Orthorhombic CsInSe from first principles

This crystal was modelled from CsAuSe (Cmcm) by replacing Au by In.

Method
Structure relaxed by r2SCAN in the program VASP. Also run on that structure: the hybrid PBE0 (PySCF). Relaxed separately: PBEsol (VASP) and the machine-learned potential MACE-MPA-0.

Computing times, on virtual CPUs of a shared server
Method | k-points | One run
r2SCAN (VASP) | 6×6×5 | not given
r2SCAN (GPAW) | 6×6×5 | 5.2 min on 8 CPUs
PBEsol (VASP) | 6×6×5 | not given
PBE0 (PySCF) | 4×4×3 | not given
MACE-MPA-0 | n/a | under 1 s on 1 CPU
One run is the wall time to compute the 6-atom cell from scratch, at fixed geometry with those k-points, plus any analysis of its bands, orbitals and charges, which differs between methods.

The cell's proportions changed by 26% as it relaxed. A machine-learned potential finds that this structure, once disturbed, distorts and gains at least 249 meV per atom.

Structure
data_CsInSe
_symmetry_space_group_name_H-M 'Cmcm'
_symmetry_Int_Tables_number 63
_cell_length_a 7.448
_cell_length_b 10.157
_cell_length_c 6.241
_cell_angle_alpha 90
_cell_angle_beta 90
_cell_angle_gamma 90
loop_
_atom_site_label
_atom_site_fract_x
_atom_site_fract_y
_atom_site_fract_z
Se1 0 0.2424 0.25
Cs1 0 0.6315 0.25
In1 0 0 0

Properties
Property | r2SCAN | PBE0 | PBEsol | MACE-MPA-0
Band gap (eV) | 0.15 | 1.10 | 0.00 | n/a
Formation energy (eV/atom) | −0.592 | n/a | −0.441 | −0.448
Volume per atom (Å³) | 39.34 | n/a | 36.49 | 45.59
Highest TO phonon at Γ (cm⁻¹) | n/a | n/a | n/a | 151

Stability
At 0 K, PBEsol finds it unstable against strain.